Crystal record: AgCo2Sn (F-43m)

AgCo2Sn was modelled from AgCu2Sn (F-43m; itself made from Cu3Sn by substitution) by replacing Cu by Co.

How was it computed?
PBEsol: plane-wave DFT (Quantum ESPRESSO), gave the structure
MACE-MPA-0: machine-learned potential, relaxed for itself
PBE: plane-wave DFT (VASP), relaxed for itself

Computing times, on virtual CPUs of a shared server
Method | k-points | One run
PBEsol (Quantum ESPRESSO) | 11×11×11 | 2.2 min on 8 CPUs
PBE (VASP) | 11×11×11 | not given
MACE-MPA-0 | n/a | under 1 s on 1 CPU
One run is the wall time to compute the 4-atom cell from scratch, at fixed geometry with those k-points, plus any analysis of its bands, orbitals and charges, which differs between methods.

A machine-learned potential finds that this structure, once disturbed, distorts and gains at least 89 meV per atom. The density of states is a broadened average over interpolated bands, and can be 20% or more from the value at the Fermi level itself. The Fermi velocity is from interpolated bands, which at times puts it 10 to 20% too low. The spins were started parallel, and another order may lie lower.

Where are the atoms?
The crystal is cubic (F-43m). Its primitive cell in extended XYZ format, in Å:
4
Lattice="0 3.07 3.07 3.07 0 3.07 3.07 3.07 0" pbc="T T T"
Co 3.07 3.07 3.07
Co 1.535 1.535 1.535
Ag 4.605 4.605 4.605
Sn 0 0 0

What is known of its stability?
At 0 K, MACE-MPA-0 finds it unstable against strain. In PBEsol it is unstable against its elements.

What does the calculation predict?
Formation energy (eV/atom): PBEsol gives 0.333, MACE-MPA-0 gives 0.323, PBE gives 0.332
Spin moment per atom (μB): PBEsol gives 0.72, PBE gives 0.71
Volume per atom (Å³): PBEsol gives 14.47, MACE-MPA-0 gives 15.13, PBE gives 15.21
Density of states at E_F (states/eV per atom): PBEsol gives 1.33, PBE gives 1.37
Mean Fermi velocity (10⁵ m/s): PBEsol gives 2.2, PBE gives 2.1

It has no band gap in PBEsol, and the states at the Fermi level are mainly Co d.